Relaxed structures: MgAl2C2

In MgAl2C2, every Mg atom was replaced by Ca or Sr. Each began in the structure of MgAl2C2, and the atoms and the lattice relaxed within its symmetry.

MgAl2C2 (P-3m1), relaxed in LAK (VASP):
{"group": "P-3m1", "cell": {"a": 3.371, "c": 5.748}, "sites": [["Al", "2d", "1/3", "2/3", 0.3509], ["C", "2d", "1/3", "2/3", 0.7309], ["Mg", "1a", 0, 0, 0]]}

MgAl2C2 (P-3m1), relaxed in sX-LDA (VASP):
{"group": "P-3m1", "cell": {"a": 3.329, "c": 5.678}, "sites": [["Al", "2d", "1/3", "2/3", 0.349], ["C", "2d", "1/3", "2/3", 0.7313], ["Mg", "1a", 0, 0, 0]]}

CaAl2C2 (P-3m1), relaxed in LAK (VASP):
{"group": "P-3m1", "cell": {"a": 3.468, "c": 6.258}, "sites": [["Al", "2d", "1/3", "2/3", 0.3666], ["C", "2d", "1/3", "2/3", 0.7102], ["Ca", "1a", 0, 0, 0]]}

SrAl2C2 (P-3m1), relaxed in sX-LDA (VASP):
{"group": "P-3m1", "cell": {"a": 3.475, "c": 6.499}, "sites": [["Al", "2d", "1/3", "2/3", 0.3726], ["C", "2d", "1/3", "2/3", 0.6992], ["Sr", "1a", 0, 0, 0]]}
